Relaxed structures: AlTaO4

In AlTaO4, every Al atom was replaced by Sc or Y. Each began in the structure of AlTaO4, and the atoms and the lattice relaxed within its symmetry.

AlTaO4 (Pbcn), relaxed in PBE (VASP):
{"group": "Pbcn", "cell": {"a": 4.511, "b": 11.393, "c": 4.805}, "sites": [["Al", "4c", 0, 0.4349, 0.25], ["O", "8d", 0.2257, 0.3127, 0.0806], ["O", "8d", 0.2331, 0.4423, 0.5773], ["Ta", "4c", 0, 0.1686, 0.25]]}

ScTaO4 (Pbcn), held on the lattice of AlTaO4, relaxed in PBE (VASP):
{"group": "Pbcn", "cell": {"a": 4.511, "b": 11.393, "c": 4.805}, "sites": [["O", "8d", 0.2454, 0.3005, 0.0714], ["O", "8d", 0.2457, 0.0555, 0.0854], ["Sc", "4c", 0, 0.4267, 0.25], ["Ta", "4c", 0, 0.1681, 0.25]]}
